Relaxed structures: Ti2CN

Hydrostatic pressure was applied to Ti2CN. The atoms and the lattice relaxed at each pressure.

Ti2CN (P4/mmm), at 2 GPa, relaxed in PBEsol (VASP):
{"group": "P4/mmm", "cell": {"a": 2.996, "c": 4.241}, "sites": [["C", "1c", 0.5, 0.5, 0], ["N", "1b", 0, 0, 0.5], ["Ti", "1a", 0, 0, 0], ["Ti", "1d", 0.5, 0.5, 0.5]]}

Ti2CN (P4/mmm), at 4 GPa, relaxed in PBEsol (VASP):
{"group": "P4/mmm", "cell": {"a": 2.989, "c": 4.232}, "sites": [["C", "1c", 0.5, 0.5, 0], ["N", "1b", 0, 0, 0.5], ["Ti", "1a", 0, 0, 0], ["Ti", "1d", 0.5, 0.5, 0.5]]}

Ti2CN (P4/mmm), at 6 GPa, relaxed in PBEsol (VASP):
{"group": "P4/mmm", "cell": {"a": 2.982, "c": 4.222}, "sites": [["C", "1c", 0.5, 0.5, 0], ["N", "1b", 0, 0, 0.5], ["Ti", "1a", 0, 0, 0], ["Ti", "1d", 0.5, 0.5, 0.5]]}

Ti2CN (P4/mmm), at 8 GPa, relaxed in PBEsol (VASP):
{"group": "P4/mmm", "cell": {"a": 2.976, "c": 4.213}, "sites": [["C", "1c", 0.5, 0.5, 0], ["N", "1b", 0, 0, 0.5], ["Ti", "1a", 0, 0, 0], ["Ti", "1d", 0.5, 0.5, 0.5]]}
